Relaxed structures from a DFT study of As on O's site in Sc2O3 (Ia-3)

They can include metastable forms and reference structures, such as a clean host or a free molecule. Learned potentials proposed many of the starting structures, and made any amorphous part.

A periodic cell (AsO47Sc32, charge -1), relaxed in r2SCAN:
80
Lattice="0 0 -9.8336 0 9.8336 0 9.8336 0 0" pbc="T T T"
Sc 7.333 2.097 -9.795
Sc 2.45 2.822 -9.802
Sc 9.808 4.98 -9.781
Sc 7.354 7.035 -9.818
Sc 0.003 9.818 -9.821
O 3.546 1.286 -8.925
O 6.286 3.623 -8.862
O 1.383 6.231 -8.915
O 8.452 8.528 -8.925
O 8.892 1.396 -8.56
O 0.898 3.536 -8.555
O 3.996 8.4 -8.591
O 6.19 0.913 -8.474
O 5.861 6.277 -8.529
O 1.304 8.854 -8.466
O 3.635 3.969 -8.44
O 8.533 5.869 -8.394
Sc 4.948 2.451 -7.745
Sc 0.009 7.354 -7.728
Sc 2.125 4.96 -7.413
Sc 2.856 9.792 -7.426
Sc 7.683 9.799 -7.416
Sc 7.048 4.881 -7.337
Sc 0.021 2.42 -7.005
Sc 4.919 7.349 -7.035
O 1.341 0.899 -6.488
O 4.109 1.292 -6.289
O 3.649 5.846 -6.318
O 8.829 8.352 -6.273
O 6.193 8.847 -6.329
O 5.881 3.492 -6.182
O 8.583 3.941 -6.238
O 0.943 6.303 -6.19
O 8.347 1.21 -5.975
O 1.525 3.68 -6.003
O 6.326 6.179 -5.862
O 3.532 8.514 -5.871
Sc 2.669 2.2 -5.128
Sc 0.018 9.692 -5.094
Sc 7.438 2.763 -4.854
Sc 4.956 4.913 -4.906
Sc 2.469 6.997 -4.926
Sc 7.383 7.688 -4.922
Sc 4.942 9.79 -4.914
Sc 0.073 4.783 -4.829
O 6.336 1.263 -3.963
O 3.586 3.643 -4.011
O 8.48 6.209 -3.998
O 1.407 8.519 -4.005
As 0.698 1.793 -3.825
O 3.679 0.927 -3.572
O 3.983 6.296 -3.626
O 5.875 8.408 -3.629
O 8.551 8.862 -3.571
O 8.732 3.661 -3.461
O 6.176 3.983 -3.502
O 1.309 5.837 -3.511
Sc 4.926 2.444 -2.818
Sc 0.006 7.376 -2.832
Sc 2.097 0.04 -2.51
Sc 2.801 4.872 -2.464
Sc 7.072 9.828 -2.47
Sc 7.681 4.994 -2.442
Sc 4.896 7.379 -2.118
Sc 9.73 2.586 -1.746
O 6.155 5.892 -1.369
O 3.622 8.901 -1.425
O 8.489 0.935 -1.304
O 5.843 1.388 -1.296
O 3.968 3.509 -1.291
O 1.288 4.079 -1.281
O 8.869 6.371 -1.275
O 0.942 8.466 -1.324
O 1.372 1.309 -0.869
O 3.507 6.193 -0.947
O 6.31 8.546 -0.948
O 8.318 3.742 -0.799
Sc 4.91 4.919 0
Sc 2.446 7.731 -0.048
Sc 4.906 9.829 -0.048

A periodic cell (AsO47Sc32, charge +1), relaxed in r2SCAN:
80
Lattice="0 0 -9.8336 0 9.8336 0 9.8336 0 0" pbc="T T T"
Sc 7.311 2.073 -9.79
Sc 2.496 2.825 -9.788
Sc 9.828 4.98 -9.768
Sc 7.36 7.013 -9.825
Sc 9.811 9.767 -9.785
O 3.541 1.284 -8.898
O 6.295 3.611 -8.863
O 1.385 6.228 -8.89
O 8.434 8.509 -8.903
O 8.894 1.384 -8.561
O 0.917 3.517 -8.56
O 3.979 8.41 -8.569
O 6.18 0.905 -8.463
O 5.862 6.281 -8.542
O 3.646 3.976 -8.435
O 8.539 5.853 -8.393
O 1.286 8.859 -8.428
Sc 4.941 2.447 -7.741
Sc 9.824 7.353 -7.721
Sc 7.042 4.885 -7.354
Sc 2.154 4.97 -7.415
Sc 2.824 9.804 -7.394
Sc 7.652 9.778 -7.408
Sc 0.012 2.42 -7.026
Sc 4.913 7.354 -7.037
O 1.328 0.906 -6.357
O 4.071 1.334 -6.258
O 3.646 5.86 -6.285
O 6.168 8.855 -6.292
O 5.858 3.497 -6.181
O 8.569 3.928 -6.236
O 0.949 6.341 -6.181
O 8.804 8.341 -6.241
O 8.334 1.198 -5.974
O 1.502 3.706 -6
O 6.325 6.177 -5.868
O 3.511 8.527 -5.866
Sc 2.657 2.28 -5.128
Sc 9.772 9.676 -5.082
Sc 7.346 2.723 -4.944
Sc 0.068 4.924 -4.938
Sc 4.97 4.944 -4.889
Sc 2.481 7.039 -4.899
Sc 7.338 7.67 -4.894
Sc 4.885 9.787 -4.9
O 6.269 1.251 -3.968
O 3.605 3.668 -3.997
O 8.456 6.124 -3.973
O 1.379 8.63 -3.971
As 0.46 2.039 -3.867
O 3.504 0.99 -3.584
O 3.982 6.308 -3.612
O 5.838 8.418 -3.615
O 8.525 8.834 -3.558
O 8.988 3.381 -3.534
O 6.275 3.932 -3.519
O 1.299 5.872 -3.518
Sc 4.91 2.443 -2.81
Sc 9.823 7.37 -2.801
Sc 7.04 9.814 -2.458
Sc 2.796 4.894 -2.449
Sc 7.717 4.915 -2.412
Sc 2.121 9.827 -2.398
Sc 4.915 7.359 -2.1
Sc 9.793 2.501 -1.579
O 6.206 5.838 -1.406
O 3.611 8.897 -1.42
O 8.489 0.896 -1.294
O 5.825 1.371 -1.297
O 3.983 3.518 -1.293
O 1.302 4.055 -1.278
O 8.882 6.328 -1.277
O 0.943 8.427 -1.286
O 1.413 1.254 -0.855
O 3.53 6.194 -0.933
O 6.298 8.526 -0.935
O 8.343 3.702 -0.815
Sc 4.929 4.909 0
Sc 2.457 7.708 -0.005
Sc 4.904 9.817 -0.017

A periodic cell (AsO47Sc32, atomic moments summing to 0.7 μB), relaxed in r2SCAN:
80
Lattice="0 0 -9.8336 0 9.8336 0 9.8336 0 0" pbc="T T T"
Sc 7.319 2.086 -9.796
Sc 2.478 2.829 -9.798
Sc 9.823 4.989 -9.779
Sc 7.36 7.025 -9.832
Sc 9.826 9.792 -9.806
O 3.546 1.287 -8.918
O 6.291 3.619 -8.866
O 1.392 6.23 -8.904
O 8.445 8.522 -8.919
O 8.892 1.392 -8.563
O 0.91 3.531 -8.56
O 3.992 8.406 -8.589
O 6.187 0.91 -8.472
O 5.864 6.282 -8.545
O 1.298 8.855 -8.455
O 3.64 3.975 -8.439
O 8.539 5.866 -8.401
Sc 4.947 2.451 -7.747
Sc 0.003 7.354 -7.731
Sc 7.046 4.888 -7.351
Sc 2.138 4.964 -7.412
Sc 2.844 9.797 -7.421
Sc 7.673 9.793 -7.416
Sc 0.018 2.424 -7.027
Sc 4.92 7.352 -7.044
O 1.337 0.905 -6.444
O 4.089 1.313 -6.279
O 8.577 3.94 -6.254
O 3.649 5.853 -6.307
O 8.823 8.352 -6.264
O 6.186 8.855 -6.317
O 5.875 3.496 -6.187
O 0.946 6.322 -6.189
O 8.358 1.209 -5.969
O 1.504 3.688 -5.993
O 6.327 6.183 -5.871
O 3.525 8.521 -5.876
Sc 2.659 2.233 -5.133
Sc 9.827 9.682 -5.098
Sc 7.405 2.751 -4.896
Sc 0.061 4.863 -4.887
Sc 4.966 4.928 -4.904
Sc 2.48 7.018 -4.918
Sc 7.364 7.685 -4.915
Sc 4.92 9.791 -4.915
O 6.306 1.262 -3.973
O 3.595 3.653 -4.014
O 8.467 6.178 -3.991
O 1.403 8.573 -3.996
As 0.606 1.889 -3.821
O 3.602 0.959 -3.585
O 3.986 6.302 -3.625
O 5.862 8.418 -3.628
O 8.545 8.855 -3.573
O 8.847 3.551 -3.504
O 6.223 3.963 -3.515
O 1.306 5.858 -3.518
Sc 4.922 2.447 -2.82
Sc 0.001 7.377 -2.823
Sc 2.108 0.024 -2.457
Sc 2.801 4.881 -2.464
Sc 7.061 9.827 -2.471
Sc 7.711 4.945 -2.439
Sc 4.912 7.369 -2.116
Sc 9.764 2.548 -1.653
O 6.186 5.865 -1.394
O 3.615 8.905 -1.433
O 8.491 0.917 -1.297
O 5.837 1.381 -1.302
O 3.978 3.514 -1.298
O 1.3 4.073 -1.279
O 8.883 6.351 -1.284
O 0.946 8.451 -1.311
O 6.306 8.539 -0.95
O 1.393 1.285 -0.865
O 3.523 6.196 -0.948
O 8.333 3.726 -0.806
Sc 4.923 4.917 -0.007
Sc 2.457 7.721 -0.033
Sc 4.907 9.824 -0.04

A periodic cell (AsO47Sc32, charge +2, atomic moments summing to 0.6 μB), relaxed in r2SCAN:
80
Lattice="0 0 -9.8336 0 9.8336 0 9.8336 0 0" pbc="T T T"
Sc -0.001 0.014 -9.781
Sc 7.373 2.114 -9.784
Sc 4.928 4.936 -9.822
Sc 2.488 7.707 -9.781
O 3.569 1.337 -8.974
O 6.319 3.657 -8.882
O 1.383 6.202 -8.895
O 8.439 8.549 -8.902
O 4.014 8.473 -8.552
O 8.908 1.4 -8.492
O 0.955 3.535 -8.546
O 8.52 5.813 -8.474
O 5.851 6.339 -8.527
O 6.212 0.95 -8.434
O 3.627 4.003 -8.436
O 1.274 8.9 -8.234
Sc 9.761 7.285 -7.822
Sc 4.966 2.517 -7.745
Sc 2.942 0.091 -7.498
Sc 7.709 0.002 -7.366
Sc 7.027 4.933 -7.354
Sc 2.14 4.956 -7.388
Sc 0.008 2.521 -7.026
Sc 4.921 7.38 -7.027
O 1.413 1.057 -6.375
O 8.556 4.025 -6.279
O 3.674 5.851 -6.289
O 8.845 8.381 -6.256
O 6.152 8.916 -6.285
O 4.045 1.43 -6.241
O 5.881 3.545 -6.188
O 0.98 6.514 -6.168
O 8.419 1.35 -5.883
O 1.409 3.718 -5.861
O 3.332 8.594 -5.87
O 6.336 6.241 -5.836
Sc 0.846 9.065 -5.682
Sc 2.593 2.219 -5.058
Sc 7.377 2.831 -4.861
Sc 4.992 4.924 -4.893
Sc 0 4.993 -4.915
Sc 7.366 7.746 -4.893
Sc 4.864 9.829 -4.897
Sc 2.59 6.899 -4.831
As 9.268 0.684 -4.116
O 6.172 1.313 -4.002
O 3.554 3.668 -3.991
O 8.459 6.258 -3.948
O 1.522 8.442 -3.866
O 3.443 1.006 -3.573
O 8.966 3.621 -3.615
O 4.061 6.276 -3.574
O 5.838 8.482 -3.618
O 6.232 3.974 -3.485
O 1.324 5.828 -3.507
O 8.564 8.837 -3.362
Sc 4.881 2.482 -2.805
Sc 0.054 7.333 -2.73
Sc 7 0.079 -2.448
Sc 2.82 4.91 -2.421
Sc 7.734 4.96 -2.448
Sc 2.155 9.759 -2.381
Sc 4.95 7.385 -2.082
Sc 9.715 2.492 -2.05
O 1.272 3.975 -1.393
O 6.214 5.874 -1.376
O 3.647 8.906 -1.379
O 8.517 0.921 -1.254
O 5.853 1.431 -1.291
O 3.974 3.549 -1.28
O 8.91 6.303 -1.263
O 0.971 8.428 -1.184
O 1.367 1.305 -1.047
O 8.422 3.626 -0.934
O 3.527 6.227 -0.911
O 6.321 8.568 -0.944
Sc 4.972 0.021 -0.021
Sc 2.453 2.829 -0.027
Sc 0.004 4.897 -0.006
Sc 7.364 7.039 -0.012

A periodic cell (AsO47Sc32, charge +5), relaxed in r2SCAN:
80
Lattice="0 0 -9.8336 0 9.8336 0 9.8336 0 0" pbc="T T T"
Sc 4.967 0.002 -9.809
Sc 9.816 0.018 -9.786
Sc 7.366 2.105 -9.769
Sc 2.489 7.693 -9.79
O 3.575 1.349 -8.988
O 6.318 3.636 -8.889
O 1.367 6.199 -8.915
O 8.426 8.537 -8.923
O 0.957 3.522 -8.536
O 8.502 5.757 -8.496
O 5.856 6.309 -8.534
O 3.988 8.468 -8.523
O 6.223 0.93 -8.413
O 8.893 1.357 -8.398
O 3.628 4.001 -8.44
O 1.26 8.903 -8.203
Sc 9.701 7.207 -7.88
Sc 4.978 2.517 -7.755
Sc 2.998 0.138 -7.508
Sc 7.037 4.883 -7.361
Sc 2.144 4.954 -7.413
Sc 7.703 9.764 -7.383
Sc 4.948 7.342 -7.068
Sc 0.081 2.514 -7.005
O 1.453 1.057 -6.333
O 8.567 3.922 -6.262
O 3.686 5.839 -6.302
O 8.846 8.334 -6.293
O 6.127 8.9 -6.287
O 4.095 1.407 -6.245
O 5.9 3.51 -6.182
O 0.989 6.56 -6.193
Sc 0.929 8.953 -6.056
O 6.35 6.211 -5.868
O 1.429 3.75 -5.838
O 3.205 8.607 -5.797
O 8.723 1.063 -5.473
Sc 2.681 2.256 -5.09
Sc 7.366 2.809 -4.869
Sc 5.017 4.919 -4.892
Sc 9.828 4.99 -4.905
Sc 2.639 6.859 -4.921
Sc 7.318 7.723 -4.94
Sc 4.88 9.823 -4.875
O 6.248 1.288 -3.969
O 3.576 3.695 -3.986
O 1.011 9.128 -4.014
As 9.44 0.527 -3.93
O 8.448 6.275 -3.939
O 3.455 1.041 -3.571
O 8.987 3.543 -3.614
O 4.059 6.282 -3.598
O 5.814 8.464 -3.61
O 6.273 3.949 -3.519
O 1.316 6.042 -3.503
O 8.429 8.999 -3.483
Sc 4.894 2.507 -2.786
Sc 9.799 7.368 -2.717
Sc 6.87 0.031 -2.358
Sc 7.727 4.949 -2.445
Sc 2.813 4.951 -2.432
Sc 2.224 0.006 -2.299
Sc 4.941 7.352 -2.084
Sc 9.74 2.571 -1.985
O 1.274 4.01 -1.412
O 6.215 5.847 -1.39
O 3.658 8.898 -1.367
O 8.511 0.925 -1.321
O 5.822 1.427 -1.253
O 3.965 3.572 -1.298
O 8.907 6.322 -1.276
O 0.982 8.464 -1.239
O 1.373 1.326 -1.041
O 8.422 3.631 -0.915
O 3.527 6.228 -0.916
O 6.291 8.537 -0.912
Sc 2.474 2.857 -0.028
Sc 0.01 4.893 -0.013
Sc 4.926 4.921 0.001
Sc 7.335 7.005 -0.019

A periodic cell (AsO47Sc32, charge +4, atomic moments summing to 0.7 μB), relaxed in r2SCAN:
80
Lattice="0 0 -9.8336 0 9.8336 0 9.8336 0 0" pbc="T T T"
Sc 9.829 0.02 -9.799
Sc 7.363 2.112 -9.785
Sc 4.919 4.93 -9.825
Sc 2.485 7.691 -9.782
O 3.562 1.336 -8.99
O 6.316 3.645 -8.896
O 1.371 6.203 -8.892
O 8.431 8.551 -8.918
O 0.946 3.522 -8.539
O 8.507 5.799 -8.478
O 5.841 6.326 -8.532
O 3.997 8.475 -8.549
O 6.216 0.939 -8.433
O 8.888 1.379 -8.444
O 3.616 3.999 -8.44
O 1.265 8.907 -8.199
Sc 4.962 2.518 -7.77
Sc 9.73 7.265 -7.848
Sc 2.958 0.106 -7.514
Sc 7.016 4.916 -7.373
Sc 2.143 4.963 -7.393
Sc 7.703 9.792 -7.392
Sc 0.04 2.523 -7.028
Sc 4.904 7.364 -7.045
O 1.395 1.033 -6.292
O 4.07 1.414 -6.26
O 8.542 3.958 -6.284
O 3.658 5.856 -6.276
O 8.873 8.4 -6.266
O 6.14 8.907 -6.296
O 5.853 3.545 -6.196
O 0.975 6.542 -6.168
O 1.404 3.725 -5.857
O 6.331 6.227 -5.86
O 3.301 8.589 -5.874
Sc 0.969 8.927 -5.843
O 8.452 1.224 -5.645
Sc 2.662 2.25 -5.099
Sc 7.304 2.877 -4.88
Sc 4.977 4.942 -4.894
Sc 9.822 4.986 -4.921
Sc 7.334 7.733 -4.95
Sc 4.874 9.823 -4.894
Sc 2.593 6.897 -4.812
As 9.332 0.65 -4.203
O 6.219 1.308 -3.972
O 3.558 3.681 -3.985
O 8.457 6.29 -3.944
O 1.451 8.509 -3.902
O 3.428 1.021 -3.595
O 8.96 3.547 -3.627
O 4.049 6.279 -3.568
O 5.842 8.465 -3.619
O 8.513 9.039 -3.572
O 6.231 3.985 -3.497
O 1.298 5.856 -3.497
Sc 4.877 2.494 -2.793
Sc 0.045 7.345 -2.757
Sc 6.923 0.047 -2.393
Sc 2.813 4.916 -2.415
Sc 7.727 4.97 -2.443
Sc 2.202 9.739 -2.366
Sc 4.949 7.363 -2.08
Sc 9.726 2.551 -2.01
O 1.266 3.989 -1.387
O 6.215 5.86 -1.379
O 3.657 8.888 -1.376
O 8.516 0.93 -1.327
O 5.836 1.422 -1.277
O 3.963 3.551 -1.284
O 8.909 6.321 -1.276
O 0.962 8.436 -1.193
O 1.365 1.305 -1.1
O 8.425 3.634 -0.926
O 3.523 6.222 -0.91
O 6.314 8.553 -0.935
Sc 4.964 0.009 -0.002
Sc 2.454 2.831 -0.033
Sc 0.002 4.912 -0.003
Sc 7.352 7.02 -0.011

A periodic cell (AsO95Sc64, charge -1), relaxed in r2SCAN:
160
Lattice="-9.8336 -9.8336 0 -9.8336 0 -9.8336 0 -9.8336 -9.8336" pbc="T T T"
O -11.207 -11.116 -18.773
O -13.83 -13.348 -18.367
O -16.051 -15.696 -18.285
Sc -11.984 -9.85 -17.256
Sc -12.661 -14.743 -17.199
Sc -14.768 -12.277 -16.859
Sc -9.798 -7.413 -16.848
O -8.489 -8.938 -16.315
O -15.55 -18.376 -16.125
O -16.028 -13.794 -16.148
O -10.85 -11.313 -16.105
O -13.494 -10.77 -16.144
O -13.829 -16.144 -16.037
O -18.132 -15.993 -15.845
O -11.307 -8.613 -15.81
O -13.357 -13.457 -15.694
Sc -16.981 -17.459 -14.966
Sc -9.818 -9.968 -14.927
Sc -17.216 -12.659 -14.751
Sc -12.294 -16.856 -14.75
Sc -14.726 -14.723 -14.741
Sc -9.838 -14.738 -14.747
Sc -12.316 -11.946 -14.749
Sc -14.753 -9.834 -14.739
Sc -9.751 -5.063 -14.65
O -13.328 -18.392 -13.813
O -16.061 -16.021 -13.833
O -11.235 -13.466 -13.812
O -8.431 -11.132 -13.821
O -13.357 -8.556 -13.788
As -9.138 -8.003 -13.648
O -10.759 -16.145 -13.468
O -15.686 -13.362 -13.452
O -13.82 -11.23 -13.456
O -13.435 -15.689 -13.356
O -8.551 -13.81 -13.351
O -11.126 -10.796 -13.398
O -6.149 -8.906 -13.398
O -18.351 -13.831 -13.329
O -10.953 -6.176 -13.279
Sc -14.732 -17.226 -12.651
Sc -9.838 -12.274 -12.647
Sc -16.856 -14.798 -12.282
Sc -11.928 -14.751 -12.292
Sc -12.607 -9.83 -12.294
Sc -7.734 -9.786 -12.317
Sc -2.796 -9.841 -12.288
Sc -12 -4.837 -12.261
Sc -9.829 -17.214 -11.949
Sc -14.738 -12.312 -11.94
Sc -4.945 -12.269 -11.933
Sc -9.941 -7.24 -11.561
O -11.111 -18.731 -11.24
O -8.548 -15.695 -11.241
O -13.452 -13.832 -11.216
O -16.026 -10.793 -11.24
O -6.217 -10.745 -11.228
O -10.773 -13.347 -11.119
O -18.707 -11.239 -11.132
O -8.914 -11.193 -11.129
O -11.186 -8.89 -11.111
O -13.833 -8.447 -11.113
O -3.965 -8.437 -11.127
O -5.858 -6.343 -11.114
O -8.542 -5.752 -11.086
O -10.794 -3.472 -11.096
O -11.227 -16.04 -10.782
O -16.124 -13.491 -10.768
O -6.347 -13.444 -10.768
O -13.334 -11.14 -10.779
O -3.54 -11.101 -10.76
O -8.471 -8.518 -10.672
O -11.341 -6.088 -10.601
Sc -17.193 -11.965 -9.851
Sc -14.738 -9.858 -9.856
Sc -7.387 -16.865 -9.838
Sc -9.833 -14.757 -9.839
Sc -4.946 -14.729 -9.827
Sc -12.286 -12.661 -9.816
Sc -7.399 -11.911 -9.843
Sc -19.649 -9.835 -9.84
Sc -9.85 -9.846 -9.8
Sc -4.936 -9.812 -9.842
Sc -12.35 -7.734 -9.778
Sc -2.441 -7.73 -9.839
Sc -7.37 -7.003 -9.784
Sc -4.897 -4.936 -9.822
Sc -9.851 -4.84 -9.761
Sc -12.318 -2.782 -9.818
O -8.468 -13.434 -8.924
O -11.238 -11.143 -8.863
O -16.128 -8.558 -8.936
O -6.306 -8.535 -8.87
O -13.402 -6.195 -8.872
O -3.501 -6.22 -8.873
O -8.421 -3.626 -8.865
O -8.915 -16.145 -8.584
O -15.653 -11.274 -8.571
O -0.928 -8.44 -8.578
O -13.791 -13.396 -8.527
O -5.869 -11.217 -8.549
O -3.642 -8.896 -8.461
O -10.784 -8.434 -8.51
O -8.91 -6.295 -8.501
O -8.52 -0.971 -8.474
O -11.113 -13.839 -8.422
O -8.554 -10.778 -8.416
O -13.463 -8.917 -8.437
O -6.188 -5.854 -8.412
O -11.143 -3.936 -8.399
Sc -14.743 -7.376 -7.764
Sc -9.834 -12.315 -7.695
Sc -4.894 -7.38 -7.701
Sc -9.823 -2.454 -7.744
Sc -7.714 -14.704 -7.422
Sc -16.803 -9.879 -7.421
Sc -11.938 -9.844 -7.354
Sc -7.029 -9.829 -7.366
Sc -2.767 -4.956 -7.332
Sc -7.72 -4.92 -7.346
Sc -9.841 -7.372 -7.003
Sc -4.895 -2.496 -7.018
O -13.437 -10.819 -6.314
O -8.546 -8.89 -6.305
O -11.133 -5.848 -6.308
O -6.194 -3.999 -6.296
O -8.901 -13.376 -6.179
O -10.757 -11.223 -6.192
O -5.855 -8.436 -6.191
O -3.934 -6.342 -6.174
O -1.233 -5.895 -6.23
O -8.886 -3.511 -6.198
O -6.288 -1.324 -5.862
O -6.326 -11.117 -5.847
O -11.227 -8.547 -5.839
O -8.445 -6.201 -5.832
O -3.504 -3.659 -5.841
Sc -12.258 -11.969 -4.909
Sc -9.831 -9.838 -4.909
Sc -7.379 -7.73 -4.907
Sc -4.902 -4.946 -4.902
Sc -7.358 -2.819 -4.907
Sc -4.886 -0.045 -4.913
Sc -2.395 -7.071 -4.848
O -8.438 -11.133 -3.982
O -6.33 -6.21 -3.974
O -1.348 -3.619 -3.981
O -8.895 -8.45 -3.628
O -5.852 -3.528 -3.619
O -3.951 -1.424 -3.619
O -11.109 -10.774 -3.516
O -6.211 -8.899 -3.519
O -3.687 -5.85 -3.489
Sc -9.824 -12.306 -2.814
Sc -4.926 -7.374 -2.796
Sc -7.721 -9.85 -2.463
Sc -7.03 -4.915 -2.458
O -3.689 -3.927 -1.363
O -5.861 -6.296 -1.283
O -8.429 -8.552 -0.956

A periodic cell (AsO95Sc64, charge +1), relaxed in r2SCAN:
160
Lattice="-9.8336 -9.8336 0 -9.8336 0 -9.8336 0 -9.8336 -9.8336" pbc="T T T"
O -11.208 -11.119 -18.784
O -13.814 -13.346 -18.397
O -16.033 -15.682 -18.306
Sc -11.992 -9.859 -17.289
Sc -12.65 -14.74 -17.205
Sc -14.756 -12.274 -16.881
Sc -9.807 -7.399 -16.897
O -16.023 -13.786 -16.159
O -13.491 -10.764 -16.157
O -8.497 -8.909 -16.206
O -15.588 -18.323 -16.108
O -10.85 -11.295 -16.104
O -13.828 -16.13 -16.039
O -18.157 -15.965 -15.868
O -11.305 -8.609 -15.833
O -13.353 -13.448 -15.71
Sc -17.002 -17.377 -14.985
Sc -9.887 -9.965 -14.935
Sc -19.578 -14.752 -14.783
Sc -17.185 -12.635 -14.751
Sc -12.333 -11.945 -14.751
Sc -12.304 -16.852 -14.748
Sc -14.714 -14.701 -14.745
Sc -9.844 -14.725 -14.743
O -13.399 -18.382 -13.816
O -16.08 -15.987 -13.843
O -11.236 -13.449 -13.812
O -8.448 -11.006 -13.807
O -13.349 -8.56 -13.809
As -9.359 -7.781 -13.686
O -10.768 -16.132 -13.472
O -15.687 -13.343 -13.455
O -13.82 -11.225 -13.458
O -13.451 -15.688 -13.352
O -18.36 -13.835 -13.36
O -11.135 -10.776 -13.408
O -6.333 -8.833 -13.429
O -10.678 -6.449 -13.364
O -8.545 -13.752 -13.347
Sc -14.761 -17.199 -12.655
Sc -9.852 -12.259 -12.64
Sc -16.86 -14.765 -12.28
Sc -11.936 -14.741 -12.297
Sc -12.619 -9.834 -12.289
Sc -2.812 -9.833 -12.301
Sc -7.712 -9.818 -12.22
Sc -11.946 -4.906 -12.245
Sc -9.83 -17.205 -11.962
Sc -14.744 -12.295 -11.936
Sc -4.917 -12.287 -11.942
Sc -9.87 -7.318 -11.395
O -11.124 -18.722 -11.261
O -8.54 -15.684 -11.262
O -6.22 -10.746 -11.252
O -13.458 -13.819 -11.218
O -16.03 -10.777 -11.232
O -10.776 -13.333 -11.124
O -18.712 -11.24 -11.134
O -8.901 -11.21 -11.111
O -11.167 -8.924 -11.099
O -13.821 -8.445 -11.12
O -3.991 -8.44 -11.143
O -5.855 -6.316 -11.118
O -8.526 -5.767 -11.083
O -10.771 -3.506 -11.111
O -11.227 -16.03 -10.79
O -16.135 -13.471 -10.768
O -6.307 -13.444 -10.772
O -13.342 -11.13 -10.775
O -3.541 -11.114 -10.773
O -8.421 -8.558 -10.658
O -11.315 -6.119 -10.632
Sc -7.375 -16.86 -9.865
Sc -9.833 -14.754 -9.857
Sc -2.452 -7.717 -9.864
Sc -14.732 -14.747 -9.827
Sc -12.297 -12.654 -9.824
Sc -17.194 -11.943 -9.845
Sc -7.384 -11.935 -9.83
Sc -9.859 -9.891 -9.76
Sc -14.749 -9.849 -9.848
Sc -4.922 -9.815 -9.841
Sc -12.36 -7.754 -9.77
Sc -7.325 -6.983 -9.763
Sc -9.825 -4.827 -9.751
Sc -12.297 -2.79 -9.837
O -8.462 -13.438 -8.933
O -11.247 -11.142 -8.851
O -16.135 -8.543 -8.926
O -6.295 -8.532 -8.875
O -13.38 -6.198 -8.881
O -3.508 -6.211 -8.885
O -8.415 -3.612 -8.856
O -8.897 -16.142 -8.6
O -15.668 -11.248 -8.556
O -5.867 -11.215 -8.563
O -0.934 -8.434 -8.595
O -13.8 -13.376 -8.529
O -3.64 -8.893 -8.477
O -10.775 -8.436 -8.514
O -8.904 -6.298 -8.509
O -8.535 -0.934 -8.462
O -11.113 -13.837 -8.432
O -8.551 -10.793 -8.406
O -13.467 -8.913 -8.427
O -6.186 -5.841 -8.406
O -11.13 -3.935 -8.409
Sc -14.739 -7.363 -7.763
Sc -9.848 -12.307 -7.707
Sc -4.898 -7.38 -7.715
Sc -9.819 -2.446 -7.745
Sc -7.684 -14.69 -7.461
Sc -16.828 -9.852 -7.414
Sc -7.028 -9.823 -7.364
Sc -2.78 -4.936 -7.363
Sc -11.951 -9.839 -7.332
Sc -7.715 -4.907 -7.329
Sc -9.839 -7.367 -6.996
Sc -4.905 -2.474 -7.018
O -13.46 -10.794 -6.286
O -8.546 -8.887 -6.304
O -1.243 -5.893 -6.253
O -11.133 -5.843 -6.304
O -6.195 -3.977 -6.278
O -8.887 -13.347 -6.201
O -10.776 -11.237 -6.185
O -5.852 -8.431 -6.197
O -3.948 -6.333 -6.191
O -8.885 -3.486 -6.189
O -6.317 -11.111 -5.86
O -3.504 -3.648 -5.852
O -6.311 -1.295 -5.865
O -11.234 -8.548 -5.827
O -8.443 -6.187 -5.825
Sc -12.28 -11.97 -4.902
Sc -9.829 -9.841 -4.907
Sc -4.923 -9.835 -4.914
Sc -7.371 -7.719 -4.909
Sc -2.463 -7.093 -4.95
Sc -4.892 -4.92 -4.903
Sc -7.366 -2.782 -4.903
Sc -4.933 -0.026 -4.91
O -8.437 -11.133 -3.981
O -6.285 -6.198 -3.98
O -1.361 -3.7 -3.978
O -8.893 -8.447 -3.635
O -5.843 -3.517 -3.625
O -3.982 -1.4 -3.624
O -11.122 -10.806 -3.513
O -6.202 -8.886 -3.519
O -3.559 -5.881 -3.53
Sc -9.818 -12.308 -2.811
Sc -4.905 -7.377 -2.809
Sc -7.718 -9.839 -2.467
Sc -7.021 -4.905 -2.468
O -3.621 -3.969 -1.418
O -5.841 -6.291 -1.306
O -8.433 -8.545 -0.963
Sc -9.824 -9.827 -0.03
Sc -4.916 -4.908 -0.013
